Relaxed structures: KNbO3

The amount of Ca in KNbO3 was varied, by putting it in place of one K atom in cells of 40 and 20 atoms. In each cell the atoms and the lattice relaxed.

Ca substituting for K in KNbO3 (P4mm), 12.5% Ca, relaxed in PBEsol:
{"group": "I4mm", "cell": {"a": 11.269, "c": 7.968}, "sites": [["Ca", "2a", 0, 0, 0.9824], ["K", "2a", 0, 0, 0.5057], ["K", "4b", 0, 0.5, 0.0061], ["K", "8c", 0.2495, 0.2495, 0.5062], ["Nb", "8d", 0, 0.2491, 0.2554], ["Nb", "8d", 0, 0.2513, 0.7549], ["O", "8c", 0.121, 0.121, 0.7664], ["O", "8c", 0.1227, 0.1227, 0.2519], ["O", "8d", 0, 0.2459, 0.0078], ["O", "8d", 0, 0.2478, 0.5077], ["O", "16e", 0.1258, 0.3741, 0.7572]]}

Ca substituting for K in KNbO3 (P4mm), 25% Ca, spin-polarized, relaxed in PBEsol:
20
Lattice="3.9813 3.9813 3.9887 -3.9813 3.9813 -3.9888 -3.9813 -3.9813 3.9887" pbc="T T T"
O -3.981 2.004 -1.908
Nb -2.001 2.001 -1.949
O -2.004 3.981 -1.908
K -3.981 0 0.057
O -1.908 1.908 0.065
K 0 3.981 0.057
Nb -1.981 -1.981 2.04
Nb -1.981 1.981 2.04
Nb 1.981 1.981 2.04
O -3.981 -2.041 2.062
O -1.977 0 2.081
O -3.981 2.041 2.062
O 0 1.977 2.081
O -2.041 3.981 2.062
O 2.041 3.981 2.062
K 0 0 4.032
O -2.073 -2.073 4.054
O -2.073 2.073 4.054
O 2.073 2.073 4.054
Ca 0 0 7.796
